Relaxed structures from a DFT study of Ge on S's site in CdS (F-43m)

They can include metastable forms and reference structures, such as a clean host or a free molecule. Learned potentials proposed many of the starting structures, and made any amorphous part.

A periodic cell (Cd27GeS26, charge +1, atomic moments summing to 0.6 μB), relaxed in r2SCAN:
54
Lattice="-8.8163 0 8.8163 0 8.8163 8.8163 -8.8163 8.8163 0" pbc="T T T"
Cd -0.22 0.157 0.095
Ge -8.105 10.096 2.25
Cd -5.989 8.942 3.175
S -9.908 10.171 4.035
S -4.305 4.326 4.341
S -7.304 7.137 4.476
Cd -11.513 11.697 5.644
Cd -8.711 8.741 5.846
Cd -5.811 5.713 5.878
Cd -2.946 8.74 5.885
S -13.039 10.26 7.159
S -10.211 13.15 7.248
S -4.389 7.223 7.339
S -10.304 7.402 7.286
S -7.307 10.257 7.301
S -7.38 4.304 7.367
Cd -5.495 3.139 8.442
Cd -8.789 5.975 8.711
Cd -14.74 6.009 8.849
Cd -11.738 8.822 8.842
Cd -5.823 8.798 8.754
Cd -8.752 11.737 8.785
Cd -11.732 14.55 8.764
S -10.474 4.661 10.135
S -7.318 7.348 10.241
S -4.37 10.259 10.24
S -7.311 13.212 10.249
S -10.321 15.985 10.248
S -13.37 7.564 10.327
S -10.245 10.287 10.257
S -13.23 13.132 10.317
Cd -2.908 8.753 11.644
Cd -8.854 3.756 11.709
Cd -5.797 5.971 11.712
Cd -11.911 6.074 11.736
Cd -8.797 8.816 11.727
Cd -5.847 11.742 11.69
Cd -11.707 11.689 11.782
Cd -8.805 14.622 11.75
S -10.268 7.339 13.201
S -7.328 10.293 13.176
S -10.304 13.206 13.235
S -13.182 16.221 13.218
S -13.165 10.303 13.316
S -16.066 13.437 13.341
Cd -8.848 11.698 14.641
Cd -5.909 8.832 14.664
Cd -14.664 11.789 14.71
Cd -11.764 14.702 14.678
Cd -8.789 6.058 14.82
S -10.384 10.315 16.1
S -13.289 13.335 16.184
S -16.212 16.382 16.289
Cd -11.819 11.794 17.564

A periodic cell (Cd27GeS26, charge +3, atomic moments summing to 0.5 μB), relaxed in r2SCAN:
54
Lattice="-8.8163 0 8.8163 0 8.8163 8.8163 -8.8163 8.8163 0" pbc="T T T"
Cd -3.029 5.841 2.94
Cd -5.853 8.638 3.041
Cd -0.414 3.156 3.241
S -4.448 4.365 4.434
S -7.416 7.345 4.436
S -10.338 10.179 4.461
Cd -5.935 5.856 5.849
Cd -2.997 2.88 5.878
Cd -11.765 5.893 5.926
Cd -0.088 5.864 5.899
Cd -2.981 8.72 5.877
Cd -8.845 8.786 5.964
Cd -5.905 11.789 6.181
S -7.434 4.404 7.347
S -4.474 7.31 7.344
S -10.338 13.176 7.338
S -10.313 7.324 7.399
S -13.241 10.18 7.35
S -7.394 10.243 7.409
Cd -5.624 3.19 8.43
Cd -0.358 8.509 8.475
Cd -2.947 5.882 8.774
Cd -8.854 11.758 8.835
Cd -8.848 5.893 8.852
Cd -11.757 8.787 8.863
Cd -5.9 8.8 8.851
Cd -3.006 11.71 8.856
Cd -5.943 14.676 8.875
S -10.333 4.39 10.269
S -13.272 7.341 10.293
S -7.377 7.322 10.299
S -10.282 10.238 10.289
S -4.457 10.263 10.307
S -13.25 13.148 10.348
S -7.39 13.196 10.3
S -10.333 16.133 10.307
Cd -3.014 8.81 11.741
Ge -14.846 11.52 11.661
Cd -8.812 14.685 11.742
Cd -5.874 6.025 11.773
Cd -8.832 8.793 11.774
Cd -5.92 11.75 11.762
Cd -11.508 11.796 11.768
S -10.337 7.3 13.201
S -7.38 10.262 13.218
S -13.292 10.449 13.203
S -16.118 13.132 13.226
S -10.26 13.283 13.286
S -13.217 16.151 13.271
Cd -5.935 8.81 14.648
Cd -8.827 11.724 14.657
S -10.386 10.3 16.1
S -16.175 16.109 16.137
S -13.206 13.274 16.252

A periodic cell (Cd27GeS26, charge +4), relaxed in HSE06:
54
Lattice="-8.8163 0 8.8163 0 8.8163 8.8163 -8.8163 8.8163 0" pbc="T T T"
Cd -5.88 5.818 0.077
Cd -8.776 5.842 2.932
Cd -3.063 6.011 3.212
Cd -5.544 8.499 3.324
Cd -0.269 3.212 3.417
S -4.378 4.316 4.48
S -7.355 7.287 4.483
S -10.292 10.208 4.457
Cd -11.771 5.897 5.885
Cd -5.766 5.916 5.858
Cd -2.956 8.697 5.866
Cd -8.779 8.828 5.956
Cd -11.694 11.686 5.968
Cd -5.879 11.704 5.967
Cd -8.737 14.611 5.974
S -10.322 7.368 7.336
S -7.464 4.283 7.435
S -4.363 7.3 7.426
S -13.201 10.196 7.364
S -7.332 10.26 7.399
S -10.26 13.187 7.401
Cd -0.273 8.363 8.535
Cd -5.434 3.21 8.55
Cd -8.803 6.126 8.802
Cd -5.877 8.807 8.836
Cd -3.189 11.747 8.814
Cd -11.7 8.822 8.885
Cd -8.796 11.727 8.862
Cd -11.708 14.637 8.893
Ge -8.554 2.69 8.964
S -10.043 4.154 10.082
S -13.173 7.29 10.327
S -7.318 7.346 10.322
S -10.261 10.259 10.326
S -4.423 10.251 10.315
S -7.334 13.188 10.322
S -13.208 13.219 10.375
S -10.291 16.143 10.361
Cd -5.873 5.922 11.786
Cd -8.803 8.809 11.755
Cd -2.983 8.818 11.776
Cd -11.707 11.716 11.758
Cd -5.872 11.744 11.757
S -7.313 10.243 13.205
S -10.33 13.271 13.194
S -13.22 16.158 13.238
S -10.183 7.301 13.306
S -13.146 10.289 13.319
S -16.073 13.209 13.28
Cd -8.807 11.781 14.392
Cd -5.871 8.808 14.661
S -13.249 13.254 16.153
S -16.075 16.121 16.182
S -10.137 10.424 16.275

A periodic cell (Cd27GeS26, charge +3, net moment 1 μB), relaxed in HSE06:
54
Lattice="-8.8163 0 8.8163 0 8.8163 8.8163 -8.8163 8.8163 0" pbc="T T T"
Ge -8.537 9.273 2.204
Cd -5.827 2.922 2.926
Cd -8.714 5.676 3.04
Cd -5.903 8.601 3.091
S -9.838 10.089 3.961
S -4.315 4.403 4.354
S -7.313 7.135 4.558
Cd -5.843 0.093 5.818
Cd -8.787 2.977 5.813
Cd -11.747 5.894 5.88
Cd -8.694 8.74 5.946
Cd -5.754 5.782 5.968
Cd -2.989 3.219 6.055
S -10.293 7.385 7.314
S -13.119 10.321 7.307
S -7.304 10.281 7.322
S -7.34 4.356 7.394
S -4.31 7.336 7.359
S -10.109 13.28 7.352
Cd -5.483 3.283 8.579
Cd -8.773 5.981 8.761
Cd -5.843 8.815 8.769
Cd -11.686 8.85 8.839
Cd -8.734 11.718 8.841
Cd -11.609 14.741 8.775
S -10.387 4.563 10.155
S -13.29 7.438 10.228
S -7.324 7.39 10.249
S -4.386 10.29 10.236
S -10.248 10.307 10.281
S -7.28 13.197 10.279
S -13.074 13.339 10.312
S -10.022 16.26 10.424
Cd -11.807 6.038 11.696
Cd -5.839 5.997 11.698
Cd -3.067 8.805 11.699
Cd -8.782 8.852 11.733
Cd -11.733 11.708 11.753
Cd -9.11 3.587 11.953
S -13.352 10.301 13.116
S -10.277 7.389 13.184
S -7.325 10.32 13.202
S -10.333 13.203 13.231
S -16.088 13.343 13.219
S -13.196 16.199 13.234
Cd -11.868 8.83 14.534
Cd -8.744 6.033 14.655
Cd -14.698 11.774 14.686
S -10.477 10.42 15.965
S -13.276 13.28 16.122
S -16.111 16.272 16.157
Cd -9.074 8.836 17.107
Cd -11.841 11.822 17.591
Cd -14.711 14.712 17.628

A periodic cell (Cd27GeS26, charge +2), relaxed in HSE06:
54
Lattice="-8.8163 0 8.8163 0 8.8163 8.8163 -8.8163 8.8163 0" pbc="T T T"
Cd -5.682 5.626 0.113
Cd -2.931 0.042 2.907
Cd -2.752 5.645 3.07
Cd -0.154 3.231 3.349
S -7.362 7.374 4.326
S -4.416 4.303 4.507
S -10.272 10.262 4.495
Cd -3.132 8.699 5.672
Cd -2.697 3.15 5.838
Cd -5.929 5.937 5.787
Cd -5.83 11.643 5.843
Cd -8.741 8.772 5.928
Cd -8.764 14.785 6.157
S -7.495 4.5 7.218
S -4.464 7.315 7.32
S -10.317 7.362 7.331
S -7.324 10.272 7.36
S -10.248 13.231 7.534
S -13.742 10.024 7.881
Cd -5.707 3.52 8.532
Cd -8.871 5.94 8.835
Cd -5.88 8.805 8.823
Cd -3.033 11.768 8.802
Cd -2.915 6.051 8.865
Cd -8.753 11.675 8.909
Cd -11.734 8.686 8.956
Ge -15.566 9.163 9.167
S -10.207 16.389 10.173
S -10.159 4.223 10.254
S -7.375 7.347 10.292
S -10.293 10.226 10.318
S -4.428 10.285 10.291
S -13.205 13.343 10.32
S -12.954 6.997 10.363
S -7.32 13.166 10.352
Cd -14.597 8.564 11.549
Cd -8.828 14.785 11.623
Cd -11.779 11.727 11.72
Cd -5.906 5.97 11.793
Cd -8.858 8.761 11.8
Cd -5.898 11.678 11.815
S -13.344 10.209 13.02
S -10.321 13.301 13.061
S -13.176 16.203 13.215
S -10.216 7.23 13.333
S -7.385 10.224 13.268
S -16.104 13.332 13.397
Cd -8.904 11.812 14.53
Cd -5.896 8.752 14.622
Cd -11.722 14.688 14.653
S -10.653 10.455 15.786
S -13.195 13.172 16.049
S -15.871 16.125 16.42
Cd -9.223 9.392 17.403

A periodic cell (Cd27GeS26, charge +1, net moment 1 μB), relaxed in HSE06:
54
Lattice="-8.8163 0 8.8163 0 8.8163 8.8163 -8.8163 8.8163 0" pbc="T T T"
Cd -8.785 5.927 2.905
Cd -3.069 5.96 2.937
Cd -0.261 3.103 3.099
S -7.338 7.684 4.082
S -4.503 4.423 4.423
S -10.363 10.264 4.449
Cd -5.689 6.384 5.366
Cd -3.067 8.795 5.776
Cd -2.979 2.992 5.897
Cd -11.664 5.854 5.935
Cd -14.654 8.784 5.941
Cd -8.778 8.855 5.859
Cd -8.772 2.782 6.054
S -4.504 7.322 7.324
S -7.338 10.303 7.343
S -10.288 13.226 7.334
S -10.035 7.204 7.362
S -13.019 10.14 7.355
S -7.454 3.605 8.158
Cd -0.311 8.685 8.644
Cd -14.704 5.922 8.817
Cd -2.973 5.864 8.752
Cd -11.517 8.668 8.813
Cd -5.95 8.814 8.833
Cd -3.084 11.736 8.835
Cd -8.82 11.767 8.814
Cd -8.762 5.718 8.998
Cd -14.045 11.422 9.218
Ge -16.646 10.726 9.757
S -13.246 7.439 10.233
S -10.495 4.43 10.32
S -7.307 7.279 10.345
S -4.489 10.247 10.329
S -10.208 10.261 10.322
S -7.35 13.238 10.273
S -10.381 16.122 10.3
S -12.988 13.261 10.467
Cd -14.676 9.325 11.316
Cd -8.782 8.781 11.802
Cd -3.007 8.799 11.779
Cd -5.965 11.743 11.761
Cd -14.641 14.667 11.817
Cd -11.494 11.789 11.93
S -10.333 7.326 13.222
S -13.221 10.364 13.153
S -16.19 13.214 13.223
S -7.319 10.234 13.302
S -13.181 16.106 13.311
S -10.031 13.246 13.388
Cd -8.834 5.892 14.678
Cd -14.681 11.774 14.686
S -10.536 10.259 16.098
S -13.252 13.261 16.155
S -16.217 16.171 16.172

A periodic cell (Cd27GeS26, net moment 2 μB), relaxed in HSE06:
54
Lattice="-8.8163 0 8.8163 0 8.8163 8.8163 -8.8163 8.8163 0" pbc="T T T"
Cd -8.794 5.927 2.918
Cd -2.947 5.866 2.941
Cd -0.103 3.015 3.037
S -4.397 4.378 4.415
S -7.318 7.332 4.429
S -10.298 10.237 4.425
Cd -11.757 5.896 5.872
Cd -5.868 5.865 5.868
Cd -2.928 8.735 5.882
Cd -8.786 8.797 5.89
Cd -11.75 11.74 5.882
Cd -8.804 14.681 5.896
S -7.373 4.414 7.315
S -13.211 10.237 7.329
S -10.281 13.196 7.348
S -10.285 7.345 7.353
S -4.407 7.302 7.363
S -7.335 10.28 7.354
Cd -5.808 3.01 8.69
Cd -14.705 5.929 8.84
Cd -8.815 5.885 8.817
Cd -11.753 8.799 8.848
Cd -5.862 8.815 8.81
Cd -8.804 11.754 8.827
Cd -11.734 14.679 8.828
S -10.276 16.174 10.248
S -10.299 4.406 10.271
S -13.214 7.344 10.327
S -7.344 7.342 10.281
Ge -16.142 10.206 10.307
S -10.281 10.28 10.293
S -4.406 10.287 10.279
S -13.221 13.206 10.284
S -7.341 13.227 10.287
Cd -5.882 5.875 11.741
Cd -2.943 8.801 11.721
Cd -5.879 11.76 11.747
Cd -8.819 8.815 11.758
Cd -11.74 11.763 11.768
Cd -14.596 8.886 11.881
S -10.265 7.303 13.217
S -7.349 10.286 13.216
S -16.144 13.217 13.24
S -10.278 13.269 13.196
S -13.229 16.158 13.207
S -13.123 10.317 13.326
Cd -8.841 11.774 14.649
Cd -5.902 8.799 14.673
Cd -14.669 11.764 14.72
S -10.374 10.333 16.067
S -13.239 13.271 16.178
S -16.183 16.166 16.159
Cd -8.905 8.917 17.513
Cd -11.78 11.775 17.61

A periodic cell (Cd27GeS26, charge -1, net moment 1 μB), relaxed in HSE06:
54
Lattice="-8.8163 0 8.8163 0 8.8163 8.8163 -8.8163 8.8163 0" pbc="T T T"
Cd -2.94 5.861 2.943
Cd -11.693 8.847 2.919
Cd -5.891 8.774 2.97
S -4.397 4.373 4.413
S -10.229 10.35 4.356
S -7.361 7.275 4.463
Cd -8.811 8.845 5.831
Cd -11.752 5.89 5.877
Cd -5.858 5.858 5.874
Cd -0.02 5.857 5.874
Cd -14.696 8.845 5.918
Cd -2.937 8.798 5.877
Cd -11.756 11.701 5.873
S -7.396 4.463 7.305
S -10.312 7.409 7.331
S -7.339 10.281 7.345
S -10.293 13.187 7.338
S -4.407 7.32 7.35
S -13.277 10.349 7.396
Cd -11.719 2.922 8.799
Cd -14.679 5.887 8.81
Cd -8.85 5.931 8.786
Cd -11.813 8.847 8.829
Cd -5.868 8.815 8.81
Cd -8.811 11.754 8.82
Cd -11.753 14.674 8.805
Cd -5.996 3.089 8.902
S -10.305 4.451 10.254
S -13.188 7.294 10.291
S -7.343 7.347 10.287
Ge -16.164 10.158 10.284
S -10.288 10.28 10.292
S -4.4 10.283 10.279
S -7.344 13.218 10.285
S -13.196 13.266 10.323
S -10.319 16.108 10.277
Cd -8.688 3.09 11.671
Cd -5.879 11.756 11.748
Cd -8.82 8.815 11.761
Cd -11.78 11.738 11.775
Cd -8.829 14.703 11.756
Cd -14.652 14.751 11.786
S -10.284 7.321 13.219
S -7.348 10.283 13.226
S -10.295 13.212 13.228
S -13.187 16.227 13.242
S -13.191 10.25 13.261
S -16.102 13.282 13.27
Cd -14.661 11.742 14.682
Cd -8.84 11.741 14.709
S -10.312 10.248 16.128
S -16.143 16.088 16.102
S -13.203 13.212 16.165
Cd -17.614 17.586 17.595

A periodic cell (Cd27GeS26, charge -2), relaxed in HSE06:
54
Lattice="-8.8163 0 8.8163 0 8.8163 8.8163 -8.8163 8.8163 0" pbc="T T T"
Cd -5.874 2.949 2.94
Cd -11.733 8.81 2.95
Cd -8.831 5.895 2.955
S -4.405 4.417 4.405
S -7.358 7.308 4.439
S -10.336 10.27 4.462
Cd -8.812 2.941 5.922
Cd -2.936 2.961 5.874
Cd -5.881 5.9 5.871
Cd -14.683 8.811 5.898
Cd -8.825 8.809 5.853
S -7.333 4.449 7.304
S -4.4 7.355 7.339
S -13.164 10.268 7.29
S -7.349 10.28 7.343
S -10.28 13.232 7.345
S -10.277 7.327 7.352
Cd -11.711 2.942 8.816
Cd -8.811 5.837 8.817
Cd -14.676 5.897 8.799
Cd -2.934 5.9 8.813
Cd -11.774 8.809 8.805
Cd -5.875 8.82 8.812
Cd -14.691 11.737 8.823
Cd -8.817 11.763 8.813
Cd -17.577 8.845 8.876
S -10.327 4.45 10.294
S -13.187 7.307 10.269
S -7.343 7.339 10.286
S -10.285 10.28 10.282
S -4.403 10.279 10.291
Ge -16.161 10.353 10.277
S -7.345 13.224 10.285
S -13.173 13.27 10.282
S -10.321 16.119 10.302
Cd -11.755 5.902 11.749
Cd -14.752 8.849 11.69
Cd -17.62 11.737 11.746
Cd -8.817 8.82 11.755
Cd -11.794 11.759 11.756
Cd -14.693 14.658 11.753
S -10.289 7.355 13.23
S -13.205 10.276 13.24
S -7.34 10.28 13.226
S -10.285 13.196 13.231
S -13.225 16.143 13.223
S -16.165 13.268 13.271
Cd -8.809 5.902 14.695
Cd -11.755 8.864 14.691
Cd -14.69 11.759 14.652
Cd -11.752 14.687 14.694
S -10.301 10.273 16.146
S -16.145 16.123 16.129
S -13.217 13.198 16.161

A periodic cell (Cd27GeS26, charge +2, net moment 2 μB), relaxed in HSE06:
54
Lattice="-8.8163 0 8.8163 0 8.8163 8.8163 -8.8163 8.8163 0" pbc="T T T"
Cd -2.939 5.75 2.978
Cd -0.379 3.165 3.299
S -7.353 7.463 4.296
S -4.482 4.343 4.452
S -10.435 10.251 4.552
Cd -5.878 6.03 5.762
Cd -8.796 8.818 5.902
Cd -5.864 11.671 5.891
Cd -8.872 14.56 5.862
Cd -3.066 2.973 5.992
S -7.461 4.61 7.192
S -10.319 7.351 7.309
S -4.401 7.354 7.335
S -7.349 10.255 7.364
S -10.34 13.157 7.412
S -13.548 10.132 7.668
Cd -5.841 3.779 8.778
Cd -8.897 5.954 8.84
Cd -2.83 6.03 8.809
Cd -5.893 8.788 8.824
Cd -8.825 11.694 8.844
Cd -2.965 11.672 8.788
Cd -5.867 14.537 8.787
Cd -11.712 8.714 8.883
Ge -15.222 9.988 9.336
S -10.283 4.322 10.247
S -13.168 7.146 10.247
S -7.363 7.317 10.298
S -10.299 10.222 10.3
S -4.432 10.258 10.281
S -7.361 13.164 10.286
S -10.178 16.281 10.284
S -13.072 13.426 10.398
Cd -2.972 8.819 11.727
Cd -8.781 14.701 11.71
Cd -5.911 5.95 11.832
Cd -14.438 8.683 11.765
Cd -8.848 8.76 11.78
Cd -11.698 11.745 11.753
Cd -5.919 11.698 11.75
S -10.297 7.24 13.225
S -7.366 10.223 13.232
S -13.174 10.277 13.199
S -16.138 13.132 13.21
S -10.249 13.246 13.183
S -13.192 16.166 13.251
Cd -5.95 8.714 14.644
Cd -8.819 11.747 14.63
Cd -11.732 8.781 14.661
Cd -11.745 14.648 14.677
S -10.267 10.277 16.104
S -13.19 13.14 16.116
S -16.14 15.959 16.088
Cd -8.831 8.684 17.365

A periodic cell (Cd27GeS26, charge +1, net moment 3 μB), relaxed in HSE06:
54
Lattice="-8.8163 0 8.8163 0 8.8163 8.8163 -8.8163 8.8163 0" pbc="T T T"
Cd -5.876 2.941 2.934
Cd -2.94 5.884 2.949
Cd -0.152 3.096 3.092
Cd -5.719 8.664 3.094
S -4.407 4.404 4.405
S -7.367 7.329 4.422
S -10.3 10.262 4.425
Cd -2.937 2.962 5.876
Cd -11.754 5.891 5.874
Cd -5.862 5.884 5.873
Cd -0.009 5.883 5.88
Cd -8.809 8.826 5.906
Cd -2.937 8.81 5.877
Cd -5.875 11.758 5.905
S -7.364 4.422 7.325
S -10.285 7.343 7.346
S -4.402 7.34 7.346
S -13.205 10.262 7.328
S -7.339 10.282 7.355
S -10.278 13.218 7.35
Cd -5.722 3.096 8.66
Cd -0.154 8.664 8.658
Cd -8.812 5.904 8.816
Cd -2.931 5.883 8.803
Cd -11.725 8.828 8.82
Cd -5.874 8.815 8.817
Cd -8.809 11.755 8.822
Cd -2.962 11.759 8.814
Cd -5.878 14.672 8.817
S -10.303 4.422 10.266
S -13.208 7.33 10.263
S -7.345 7.345 10.285
Ge -16.163 10.3 10.282
S -10.277 10.282 10.291
S -4.411 10.284 10.281
S -13.201 13.237 10.305
S -7.342 13.218 10.286
S -10.296 16.146 10.308
Cd -2.965 8.829 11.747
Cd -5.877 5.905 11.75
Cd -8.814 8.816 11.755
Cd -11.726 11.759 11.755
Cd -8.81 14.671 11.751
S -10.284 7.34 13.226
S -13.205 10.305 13.241
S -7.347 10.285 13.216
S -16.139 13.237 13.244
S -10.285 13.227 13.229
S -13.222 16.162 13.223
Cd -5.882 8.828 14.661
Cd -8.814 11.758 14.666
S -10.3 10.305 16.146
S -16.136 16.146 16.148
S -13.217 13.227 16.159

A periodic cell (Cd27GeS26, charge +4), relaxed in DD-RSH-CAM:
54
Lattice="-8.8163 0 8.8163 0 8.8163 8.8163 -8.8163 8.8163 0" pbc="T T T"
Cd -5.879 5.82 0.077
Cd -5.87 2.927 2.942
Cd -8.776 5.844 2.933
Cd -3.05 5.998 3.197
Cd -5.558 8.514 3.308
Cd -0.26 3.204 3.408
S -4.376 4.32 4.481
S -7.352 7.287 4.484
S -10.291 10.206 4.455
Cd -11.772 5.897 5.884
Cd -5.777 5.905 5.869
Cd -2.946 8.708 5.876
Cd -8.779 8.827 5.954
Cd -11.695 11.681 5.967
Cd -5.877 11.703 5.965
Cd -8.733 14.612 5.973
S -10.325 7.371 7.334
S -7.479 4.274 7.444
S -4.362 7.299 7.42
S -13.202 10.194 7.366
S -7.332 10.26 7.399
S -10.262 13.189 7.399
Cd -0.262 8.375 8.546
Cd -5.446 3.198 8.561
Cd -8.805 6.128 8.801
Cd -5.875 8.805 8.836
Cd -3.19 11.749 8.811
Cd -11.703 8.821 8.886
Cd -8.796 11.727 8.862
Cd -11.709 14.638 8.897
Ge -8.559 2.694 8.964
S -10.038 4.152 10.072
S -13.172 7.289 10.329
S -7.317 7.346 10.322
S -10.262 10.259 10.327
S -4.423 10.251 10.314
S -7.334 13.189 10.323
S -13.211 13.218 10.376
S -10.29 16.146 10.362
Cd -5.872 5.921 11.787
Cd -8.804 8.807 11.757
Cd -2.983 8.816 11.777
Cd -11.71 11.716 11.759
S -7.312 10.242 13.204
S -10.333 13.274 13.191
S -13.22 16.158 13.238
S -10.186 7.3 13.308
S -13.145 10.285 13.32
S -16.072 13.208 13.278
Cd -8.809 11.781 14.388
Cd -5.87 8.806 14.662
S -13.252 13.256 16.152
S -16.073 16.123 16.183
S -10.128 10.436 16.281

A periodic cell (Cd27GeS26, charge +3, net moment 1 μB), relaxed in DD-RSH-CAM:
54
Lattice="-8.8163 0 8.8163 0 8.8163 8.8163 -8.8163 8.8163 0" pbc="T T T"
Ge -8.552 9.272 2.218
Cd -5.825 2.922 2.927
Cd -8.715 5.676 3.038
Cd -5.899 8.601 3.089
S -9.842 10.091 3.964
S -4.31 4.402 4.356
S -7.316 7.139 4.556
Cd -5.841 0.093 5.82
Cd -8.788 2.978 5.813
Cd -11.747 5.893 5.881
Cd -8.696 8.74 5.946
Cd -2.975 3.203 6.044
Cd -5.756 5.783 5.965
S -10.295 7.387 7.314
S -13.118 10.323 7.306
S -7.305 10.281 7.321
S -10.11 13.281 7.35
S -7.338 4.353 7.396
S -4.307 7.333 7.361
Cd -5.493 3.266 8.596
Cd -8.773 5.981 8.758
Cd -5.842 8.814 8.768
Cd -11.686 8.851 8.838
Cd -8.734 11.719 8.84
Cd -11.602 14.744 8.781
S -10.389 4.567 10.152
S -13.29 7.44 10.224
S -7.324 7.39 10.248
S -4.386 10.289 10.236
S -10.248 10.309 10.28
S -7.279 13.198 10.279
S -13.072 13.341 10.311
S -10.017 16.269 10.423
Cd -11.809 6.038 11.694
Cd -5.837 5.995 11.698
Cd -3.067 8.804 11.702
Cd -8.782 8.851 11.733
Cd -11.734 11.709 11.753
Cd -9.11 3.588 11.951
S -13.354 10.304 13.115
S -10.276 7.386 13.186
S -7.325 10.32 13.202
S -10.334 13.204 13.23
S -16.085 13.343 13.219
S -13.196 16.198 13.236
Cd -11.87 8.83 14.532
Cd -8.739 6.031 14.657
Cd -14.697 11.775 14.687
S -10.481 10.423 15.959
S -13.277 13.28 16.122
S -16.109 16.275 16.159
Cd -9.077 8.838 17.104
Cd -11.841 11.822 17.59
Cd -14.711 14.712 17.627

A periodic cell (Cd27GeS26, charge +2), relaxed in DD-RSH-CAM:
54
Lattice="-8.8163 0 8.8163 0 8.8163 8.8163 -8.8163 8.8163 0" pbc="T T T"
Cd -5.685 5.629 0.113
Cd -2.928 0.042 2.909
Cd -2.75 5.641 3.069
Cd -0.139 3.216 3.342
S -7.366 7.375 4.327
S -4.414 4.3 4.511
S -10.273 10.263 4.496
Cd -3.133 8.697 5.67
Cd -5.932 5.936 5.785
Cd -5.83 11.644 5.843
Cd -8.744 8.774 5.928
Cd -11.525 11.948 5.853
Cd -8.762 14.784 6.163
S -7.499 4.504 7.217
S -4.465 7.311 7.321
S -10.318 7.364 7.33
S -7.324 10.274 7.36
S -10.251 13.23 7.534
S -13.734 10.029 7.877
Cd -5.71 3.521 8.532
Cd -8.874 5.939 8.835
Cd -5.88 8.805 8.823
Cd -3.037 11.772 8.8
Cd -2.913 6.051 8.868
Cd -8.755 11.675 8.909
Cd -11.733 8.686 8.955
Ge -15.551 9.168 9.153
S -10.203 16.393 10.171
S -10.155 4.217 10.254
S -7.376 7.347 10.292
S -10.293 10.228 10.317
S -4.427 10.286 10.291
S -13.205 13.345 10.322
S -12.951 6.996 10.362
S -7.321 13.165 10.354
Cd -14.592 8.557 11.557
Cd -8.828 14.785 11.622
Cd -11.778 11.727 11.72
Cd -5.906 5.969 11.795
Cd -8.859 8.759 11.8
Cd -5.897 11.677 11.817
S -13.345 10.212 13.02
S -10.32 13.303 13.059
S -13.175 16.204 13.214
S -10.214 7.227 13.335
S -7.386 10.223 13.269
S -16.105 13.335 13.4
Cd -8.905 11.812 14.53
Cd -5.893 8.753 14.624
Cd -11.722 14.687 14.652
S -10.662 10.461 15.779
S -13.198 13.177 16.048
S -15.878 16.137 16.427
Cd -9.23 9.392 17.396

A periodic cell (Cd27GeS26, charge +1, net moment 1 μB), relaxed in DD-RSH-CAM:
54
Lattice="-8.8163 0 8.8163 0 8.8163 8.8163 -8.8163 8.8163 0" pbc="T T T"
Cd -8.786 5.926 2.904
Cd -3.069 5.958 2.937
Cd -0.27 3.106 3.107
S -7.343 7.684 4.083
S -4.505 4.424 4.423
S -10.367 10.261 4.454
Cd -5.702 6.375 5.374
Cd -3.068 8.795 5.776
Cd -2.98 2.993 5.896
Cd -11.663 5.854 5.935
Cd -14.654 8.783 5.94
Cd -8.779 8.855 5.859
Cd -8.77 2.781 6.055
S -4.507 7.322 7.322
S -7.338 10.304 7.343
S -10.287 13.226 7.333
S -10.03 7.2 7.36
S -13.013 10.135 7.351
S -7.444 3.607 8.156
Cd -0.322 8.677 8.64
Cd -2.973 5.864 8.75
Cd -14.704 5.922 8.817
Cd -11.514 8.664 8.811
Cd -5.95 8.814 8.833
Cd -3.084 11.736 8.835
Cd -8.821 11.767 8.813
Cd -8.76 5.717 8.998
Cd -14.029 11.434 9.207
Ge -7.825 1.92 9.745
S -13.247 7.443 10.234
S -10.495 4.432 10.318
S -7.308 7.28 10.345
S -4.489 10.247 10.329
S -10.211 10.261 10.322
S -7.35 13.238 10.272
S -10.387 16.117 10.303
S -12.98 13.267 10.474
Cd -14.68 9.316 11.324
Cd -8.783 8.781 11.802
Cd -3.008 8.799 11.779
Cd -5.965 11.743 11.762
Cd -14.64 14.668 11.817
Cd -11.49 11.79 11.934
S -13.221 10.364 13.15
S -10.334 7.326 13.222
S -16.189 13.214 13.224
S -7.32 10.235 13.301
S -13.18 16.106 13.311
S -10.025 13.249 13.392
Cd -8.832 5.891 14.678
Cd -14.68 11.773 14.687
S -10.537 10.262 16.095
S -13.252 13.263 16.155
S -16.217 16.171 16.172

A periodic cell (Cd27GeS26, net moment 2 μB), relaxed in DD-RSH-CAM:
54
Lattice="-8.8163 0 8.8163 0 8.8163 8.8163 -8.8163 8.8163 0" pbc="T T T"
Cd -8.794 5.926 2.917
Cd -2.947 5.865 2.942
Cd -0.112 3.023 3.045
S -4.397 4.377 4.414
S -7.319 7.33 4.431
S -10.3 10.236 4.426
Cd -11.756 5.895 5.872
Cd -5.866 5.864 5.868
Cd -2.927 8.731 5.882
Cd -8.787 8.797 5.891
Cd -11.75 11.74 5.882
Cd -8.805 14.681 5.896
S -7.375 4.417 7.312
S -13.209 10.236 7.327
S -10.281 13.195 7.348
S -10.286 7.345 7.353
S -4.408 7.301 7.364
S -7.335 10.281 7.354
Cd -5.8 3.018 8.68
Cd -14.706 5.928 8.841
Cd -8.815 5.886 8.817
Cd -11.752 8.799 8.848
Cd -5.862 8.815 8.81
Cd -8.804 11.753 8.827
Cd -11.733 14.678 8.827
S -10.276 16.174 10.248
S -10.301 4.409 10.27
S -13.213 7.343 10.326
S -7.344 7.343 10.281
Ge -16.141 10.202 10.309
S -10.28 10.281 10.292
S -4.406 10.287 10.279
S -13.22 13.208 10.285
S -7.341 13.226 10.287
Cd -5.882 5.875 11.741
Cd -2.944 8.801 11.721
Cd -5.879 11.759 11.747
Cd -8.818 8.814 11.758
Cd -11.739 11.764 11.768
Cd -14.581 8.875 11.896
S -10.264 7.302 13.216
S -7.349 10.286 13.216
S -16.143 13.219 13.241
S -10.278 13.271 13.195
S -13.229 16.158 13.207
S -13.117 10.321 13.332
Cd -8.841 11.775 14.648
Cd -5.901 8.799 14.673
Cd -14.669 11.765 14.722
S -10.38 10.338 16.061
S -13.239 13.272 16.178
S -16.182 16.165 16.158
Cd -8.919 8.907 17.499
Cd -11.782 11.775 17.61
